Rb2Li3I5 (C2/m)

This crystal was modelled from Cs2Li3I5 (C2/m) by replacing Cs by Rb.

Method
The geometry is from PBEsol (our DFT code, 420 eV cutoff) under symmetry constraints. Single-point runs followed with the hybrid HSE06 (Quantum ESPRESSO). Values from the machine-learned potential PET-MAD-S 1.6 and r2SCAN (our DFT code) follow a separate relaxation.

Computing times, on virtual CPUs of a shared AMD EPYC server
Method | k-points | One run
PBEsol (our DFT code) | 6×6×6 | 2.3 min on 1 CPU
r2SCAN (our DFT code) | 6×6×6 | 72 s on 2 CPUs
HSE06 (Quantum ESPRESSO) | 3×3×3 | not given
PET-MAD-S 1.6 | n/a | under 1 s on 1 CPU
One run is the wall time to compute the 10-atom cell from scratch, at fixed geometry with those k-points, plus any analysis of its bands, orbitals and charges, which differs between methods.

Spin-orbit coupling is left out of the properties listed below, though the crystal holds I. The formation energy's elemental references include the I2 molecule.

Structure
The crystal is monoclinic (C2/m). Its primitive cell in extended XYZ format, in Å:
10
Lattice="0 -4.5876 0 -7.9068 2.2938 0.1499 -3.2805 2.2938 -9.6123" pbc="T T T"
Li 0 0 0
Li -7.453 0 -2.733
Li -3.734 0 -6.73
I -5.594 0 -4.731
I -10.188 0 -6.567
I -1 0 -2.895
I -5.227 0 -8.986
I -5.96 0 -0.477
Rb -3.845 -2.294 -2.495
Rb -7.342 2.294 -6.968

Rb has 7 I at 3.65 to 3.72 Å.

Stability
At 0 K, PBEsol finds no imaginary vibration at the zone centre.

Properties
Property | PBEsol | HSE06 | PET-MAD-S 1.6 | r2SCAN
Band gap (eV) | 3.82 | 5.10 | n/a | 4.60
Formation energy (eV/atom) | −1.485 | n/a | −1.650 | −1.642
Volume per atom (Å³) | 35.09 | n/a | 36.29 | 36.86
Mean static permittivity | 8.5 | n/a | n/a | n/a
Bulk modulus (GPa) | 13 | n/a | 13 | 13
Harmonic-mean electron mass (m_e) | 0.299 | n/a | n/a | 0.323

In PBEsol the gap is direct; the valence edge is mainly I p; the conduction edge is mainly Rb s and I s. The hybrid RS-DDH+SOC in our DFT code has no result, as it needs a permittivity, and no sound one was reached.